Relaxed structures: Sr2HfTiO6

In Sr2HfTiO6, every Sr atom was replaced by Mg or Pb. Each began in the structure of Sr2HfTiO6, and the atoms and the lattice relaxed within its symmetry.

Pb2HfTiO6 (I4/m), unstable to distortion according to a learned potential, relaxed in PBEsol (VASP):
{"group": "I4/m", "cell": {"a": 5.638, "c": 8.076}, "sites": [["Hf", "2a", 0, 0, 0], ["O", "4e", 0, 0, 0.2561], ["O", "8h", 0.2059, 0.719, 0.5], ["Pb", "4d", 0, 0.5, 0.25], ["Ti", "2b", 0, 0, 0.5]]}
